Relaxed structures: RuSe2

The crystal structure of RuSe2 was changed from pyrite to trigonal prismatic (2H) or octahedral (1T). The composition was held, and the atoms and the lattice relaxed within each structure's symmetry.

RuSe2 (Pa-3), relaxed in PBE+D3(BJ) (our DFT code):
{"group": "Pa-3", "cell": {"a": 5.937}, "sites": [["Ru", "4a", 0, 0, 0], ["Se", "8c", 0.1209, 0.6209, 0.8791]]}

RuSe2 (Pa-3), relaxed in LDA (VASP):
{"group": "Pa-3", "cell": {"a": 5.89}, "sites": [["Ru", "4a", 0, 0, 0], ["Se", "8c", 0.1215, 0.6215, 0.8785]]}

RuSe2 (Pa-3), relaxed in r2SCAN+D3(BJ)-ATM (our DFT code):
{"group": "Pa-3", "cell": {"a": 5.952}, "sites": [["Ru", "4a", 0, 0, 0], ["Se", "8c", 0.1198, 0.6198, 0.8802]]}

RuSe2 (P63/mmc), unstable to distortion according to a learned potential, relaxed in PBE+D3(BJ) (our DFT code):
{"group": "P6_3/mmc", "cell": {"a": 3.408, "c": 11.699}, "sites": [["Ru", "2c", "1/3", "2/3", 0.25], ["Se", "4f", "1/3", "2/3", 0.6195]]}

RuSe2 (P63/mmc), unstable to distortion according to a learned potential, relaxed in r2SCAN+D3(BJ)-ATM (our DFT code):
{"group": "P6_3/mmc", "cell": {"a": 3.432, "c": 12.057}, "sites": [["Ru", "2c", "1/3", "2/3", 0.25], ["Se", "4f", "1/3", "2/3", 0.6252]]}

RuSe2 (P-3m1), unstable to distortion according to a learned potential, relaxed in PBE+D3(BJ) (our DFT code):
{"group": "P-3m1", "cell": {"a": 3.536, "c": 5.216}, "sites": [["Ru", "1a", 0, 0, 0], ["Se", "2d", "1/3", "2/3", 0.2706]]}

RuSe2 (P-3m1), unstable to distortion according to a learned potential, relaxed in LDA (VASP):
{"group": "P-3m1", "cell": {"a": 3.514, "c": 5.146}, "sites": [["Ru", "1a", 0, 0, 0], ["Se", "2d", "1/3", "2/3", 0.2697]]}

RuSe2 (P-3m1), unstable to distortion according to a learned potential, relaxed in r2SCAN+D3(BJ)-ATM (our DFT code):
{"group": "P-3m1", "cell": {"a": 3.557, "c": 5.322}, "sites": [["Ru", "1a", 0, 0, 0], ["Se", "2d", "1/3", "2/3", 0.2613]]}
